Relaxed structures: BaCuPbO4

Biaxial strain was applied to BaCuPbO4 in the (100) plane. Positive strain is tensile. The atoms and the rest of the lattice relaxed, so that the only stress is the imposed one.

BaCuPbO4 (I4mm), +0.75% biaxial strain in the (100) plane, relaxed in PBEsol (Quantum ESPRESSO) (doubtful):
{"group": "Imm2", "cell": {"a": 3.887, "b": 3.936, "c": 12.662}, "sites": [["Ba", "2a", 0, 0, 0.3519], ["Cu", "2a", 0, 0, 0.9991], ["O", "2a", 0, 0, 0.1498], ["O", "2a", 0, 0, 0.8453], ["O", "2b", 0, 0.5, 0.0096], ["O", "2b", 0, 0.5, 0.51], ["Pb", "2a", 0, 0, 0.6344]]}

BaCuPbO4 (I4mm), +1.5% biaxial strain in the (100) plane, relaxed in PBEsol (Quantum ESPRESSO) (doubtful):
{"group": "Imm2", "cell": {"a": 3.864, "b": 3.965, "c": 12.756}, "sites": [["Ba", "2b", 0, 0.5, 0.3516], ["Cu", "2b", 0, 0.5, 0.9994], ["O", "2a", 0, 0, 0.0093], ["O", "2a", 0, 0, 0.5102], ["O", "2b", 0, 0.5, 0.1492], ["O", "2b", 0, 0.5, 0.8472], ["Pb", "2b", 0, 0.5, 0.6331]]}

BaCuPbO4 (I4mm), +2.25% biaxial strain in the (100) plane, relaxed in PBEsol (Quantum ESPRESSO) (doubtful):
{"group": "Imm2", "cell": {"a": 3.848, "b": 3.994, "c": 12.85}, "sites": [["Ba", "2a", 0, 0, 0.3514], ["Cu", "2a", 0, 0, 0.9997], ["O", "2a", 0, 0, 0.1486], ["O", "2a", 0, 0, 0.8493], ["O", "2b", 0, 0.5, 0.0089], ["O", "2b", 0, 0.5, 0.5104], ["Pb", "2a", 0, 0, 0.6316]]}

BaCuPbO4 (I4mm), +2.25% biaxial strain in the (100) plane, other dimensions held, relaxed in PBEsol (Quantum ESPRESSO) (doubtful):
{"group": "Imm2", "cell": {"a": 3.906, "b": 3.994, "c": 12.85}, "sites": [["Ba", "2b", 0, 0.5, 0.3516], ["Cu", "2b", 0, 0.5, 0], ["O", "2a", 0, 0, 0.0091], ["O", "2a", 0, 0, 0.5101], ["O", "2b", 0, 0.5, 0.1484], ["O", "2b", 0, 0.5, 0.85], ["Pb", "2b", 0, 0.5, 0.6309]]}
